Tetragonal NaBeBi from first principles

NaBeBi was built from NaBeAs (P4/nmm) by replacing As by Bi.

VASP relaxed the cell in HSE06, with PBE PAW potentials (Be, Na_pv, Bi_d), a 450 eV cutoff, Gaussian smearing of 0.02 eV, 25% exact exchange screened at 0.2 1/Å, and energies, forces and stresses corrected to twice the k-points along each axis by r2SCAN's change. A copy was also relaxed with r2SCAN (VASP) and the machine-learned potential SevenNet-0.

Computing times, on virtual CPUs of a shared Intel Xeon server
Method | k-points | One run
HSE06 (VASP) | 6×6×3 | not given
r2SCAN (VASP) | 7×7×4 | not given
MS2 (GPAW) | 7×7×4 | 2.3 min on 2 CPUs
TASK (GPAW) | 7×7×4 | 83 s on 2 CPUs
PBE0 (VASP) | 4×4×2 | not given
SevenNet-0 | n/a | under 1 s on 1 CPU
One run is the wall time to compute the 6-atom cell from scratch, at fixed geometry with those k-points, plus any analysis of its bands, orbitals and charges, which differs between methods. Semilocal runs correct the energies, forces and stresses of HSE06 (VASP) for a coarse k-mesh, and a single run's time leaves them out.

Spin-orbit coupling is left out of the properties listed below, though the crystal holds Bi.

The crystal is tetragonal (P4/nmm). Its primitive cell in fractional coordinates:
a, b, c = 4.294, 4.294, 7.416 Å; α, β, γ = 90°, 90°, 90°
Be 0 0 0
Be 0.5 0.5 0
Na 0.5 0 0.3427
Na 0 0.5 0.6573
Bi 0.5 0 0.7938
Bi 0 0.5 0.2062

Band gap (eV): HSE06 gives 0.83, r2SCAN gives 0.56
Formation energy (eV/atom): HSE06 gives −0.065, r2SCAN gives −0.087, SevenNet-0 gives 0.003
Volume per atom (Å³): HSE06 gives 22.78, r2SCAN gives 22.70, SevenNet-0 gives 24.33
Bulk modulus (GPa): SevenNet-0 gives 20
Harmonic-mean electron mass (m_e): HSE06 gives 0.306, r2SCAN gives 0.308

In HSE06 the gap is direct; the valence edge is mainly Bi p; the conduction edge is mainly Be s. PBE0 typically makes a semiconductor's gap 0.5 eV too wide. The hybrid PBE0 in the program VASP disagrees on the band gap, giving 1.50 eV. TASK in the program GPAW disagrees on the band gap, giving 1.17 eV.

At 0 K, PBEsol in the program VASP finds it unstable, with imaginary vibration at the zone centre (down to 31i cm⁻¹).